Tetragonal BaMn2As2O from first principles

The starting structure is a calculated one, made by putting other elements into a structure from the Materials Project or the Crystallography Open Database and relaxing it with the learned potential PET-OMat.

Structure relaxed by PBEsol in our DFT code. Also run on that structure: AM05+U+SOC (VASP; U = 3.9 eV on Mn d). Relaxed separately: the machine-learned potential SevenNet-l3i5.

Computing times, on virtual CPUs of a shared AMD EPYC server
Method | k-points | One run
PBEsol (our DFT code) | 7×7×2 | 44 s on 1 CPU
AM05+U+SOC (VASP) | 7×7×2 | not given
HSE06 (VASP) | 4×4×1 | not given
SevenNet-l3i5 | n/a | under 1 s on 1 CPU
PBEsol+DMFT (w2dynamics) | 8×8×6 | not given
One run is the wall time to compute the 12-atom cell from scratch, at fixed geometry with those k-points, plus any analysis of its bands, orbitals and charges, which differs between methods. DMFT's k-points and times are for primitive cells, which can have fewer atoms, and one run covers its bands and all the iterations of its loop.

The formation energy's elemental references include antiferromagnetic fcc Mn. The density of states is a broadened average over interpolated bands, and can be 20% or more from the value at the Fermi level itself. Bulk BaMn2As2O was computed with one antiparallel order, which can lower its symmetry. At its relaxed geometry under PBEsol, the parallel order ends about 45 meV per magnetic atom higher, and no other order was tried.

{"space_group": "P4/mmm (No. 123)", "abc_angstrom": [4.039, 4.039, 6.504], "angles": [90, 90, 90], "sites": [["O", "1b", 0, 0, 0.5], ["Mn", "2e", 0, 0.5, 0.5], ["As", "2h", 0.5, 0.5, 0.2552], ["Ba", "1a", 0, 0, 0]]}

At 0 K, PBEsol finds no imaginary vibration at the zone centre.

Property | PBEsol | AM05+U+SOC | SevenNet-l3i5
Formation energy (eV/atom) | −0.925 | n/a | n/a
Volume per atom (Å³) | 17.68 | n/a | 20.17
Bulk modulus (GPa) | 66 | n/a | 60
Density of states within 0.4 eV of E_F (states/eV per atom) | 0.62 | 0.40 | n/a
Shear modulus (GPa) | 30 | n/a | 24

It has no band gap in PBEsol, and the states at the Fermi level are mainly Mn d. r2SCAN in our DFT code has no result, as it relaxes the parent to another structure. MS1 in the program VASP has no result, as it relaxes the parent to another structure. Dynamical mean-field theory (PBEsol+DMFT in w2dynamics; U = 6.8 eV and J = 0.76 eV on Mn d; a static U of 2 eV on As p and 8 eV on O p) describes the paramagnet at 600 K. Such results depend on U and J, and some true Mott insulators stay metals. The paramagnet is a bad metal, in which d electrons of Mn scatter too strongly to form quasiparticles, so it has no mass enhancement. It has unscreened d moments of up to 3.7 μB.